Computed properties of Ir4Pt2AlCo5 (I4/mmm)

Ir4Pt2AlCo5 was built from Ir2CuAl3 (P4/mmm) by replacing Cu by Pt, then replacing 83.3% of the Al by Co in an ordered pattern.

Method
We optimised the atoms and lattice with plane-wave PBEsol, keeping the symmetry. For comparison we relaxed it with the machine-learned potential PET-OMat-S and r2SCAN.

Computing times, on virtual CPUs of a shared AMD EPYC server
Method | k-points | One run
PBEsol | 8×8×8 | 2.3 min on 1 CPU
r2SCAN | 8×8×8 | 1.7 min on 2 CPUs
PET-OMat-S | n/a | under 1 s on 1 CPU
PBEsol+DMFT (w2dynamics) | 10×10×10 | not given
One run is the wall time to compute the 12-atom cell from scratch, at fixed geometry with those k-points, plus any analysis of its bands, orbitals and charges, which differs between methods. DMFT's k-points and times are for primitive cells, which can have fewer atoms, and one run covers its bands and all the iterations of its loop.

The density of states is a broadened average over interpolated bands, and can be 20% or more from the value at the Fermi level itself. Bulk Ir4Pt2AlCo5 was computed with parallel spins. At its relaxed geometry under PBEsol, one antiparallel start ends within 15 meV per magnetic atom, so the true order is left open.

Structure
The crystal is tetragonal, I4/mmm (No. 139), with a = 3.756 Å, c = 21.591 Å. Its sites are Co 2b (0, 0, 1/2), 4e (0, 0, 0.3357), 4e (0, 0, 0.1650); Al 2a (0, 0, 0); Pt 4d (0, 1/2, 1/4); Ir 8g (0, 1/2, 0.0848).

Properties
Property | Method and value
Formation energy (eV/atom) | PET-OMat-S gives −0.129
Spin moment per atom (μB) | r2SCAN gives 1.10
Volume per atom (Å³) | PET-OMat-S gives 13.09
Bulk modulus (GPa) | PET-OMat-S gives 160
Density of states within 0.4 eV of E_F (states/eV per atom) | r2SCAN gives 0.84

The hybrid HSE06 in a DFT program has no result, as its electronic state failed the program's own checks. Dynamical mean-field theory (PBEsol+DMFT in w2dynamics; U = 7.3 eV and J = 0.88 eV on Co d) describes the paramagnet at 600 K. Such results depend on U and J. The paramagnet is a Fermi liquid. It has a mass enhancement of 1.7 and unscreened d moments of up to 0.7 μB.

Stability
At 0 K, PBEsol finds no imaginary vibration at the zone centre. Its PBEsol energy of mixing from Ir2PtAl3 and Ir2PtCo3 in the P4/mmm structure is +36 meV/atom.